Relaxed structures: Sc2InN3

In Sc2InN3, every Sc atom was replaced by Ga or Y. Each began in the structure of Sc2InN3, and the atoms and the lattice relaxed within its symmetry.

Ga2InN3 (P-3m1), relaxed in PBEsol (VASP):
{"group": "P-3m1", "cell": {"a": 3.087, "c": 7.601}, "sites": [["Ga", "2d", "1/3", "2/3", 0.1587], ["In", "1b", 0, 0, 0.5], ["N", "1a", 0, 0, 0], ["N", "2d", "1/3", "2/3", 0.6874]]}

Y2InN3 (P-3m1), relaxed in LDA (GPAW):
{"group": "P-3m1", "cell": {"a": 3.385, "c": 8.025}, "sites": [["In", "1b", 0, 0, 0.5], ["N", "1a", 0, 0, 0], ["N", "2d", "1/3", "2/3", 0.6624], ["Y", "2d", "1/3", "2/3", 0.1743]]}

Y2InN3 (P-3m1), relaxed in PW91 (SIESTA):
{"group": "P-3m1", "cell": {"a": 3.462, "c": 8.237}, "sites": [["In", "1b", 0, 0, 0.5], ["N", "1a", 0, 0, 0], ["N", "2d", "1/3", "2/3", 0.6649], ["Y", "2d", "1/3", "2/3", 0.173]]}

Y2InN3 (P-3m1), held on the lattice of Sc2InN3, relaxed in PBEsol (VASP):
{"group": "P-3m1", "cell": {"a": 3.222, "c": 7.779}, "sites": [["In", "1b", 0, 0, 0.5], ["N", "1a", 0, 0, 0], ["N", "2d", "1/3", "2/3", 0.6608], ["Y", "2d", "1/3", "2/3", 0.1745]]}
